Relaxed structures: TiO2

Hydrostatic pressure was applied to TiO2. The atoms and the lattice relaxed at each pressure.

TiO2 (I41/amd), at 12 GPa, relaxed in PBEsol (VASP):
{"group": "I4_1/amd", "origin": 2, "cell": {"a": 3.747, "c": 9.106}, "sites": [["O", "8e", 0, 0.25, 0.1609], ["Ti", "4b", 0, 0.25, 0.375]]}
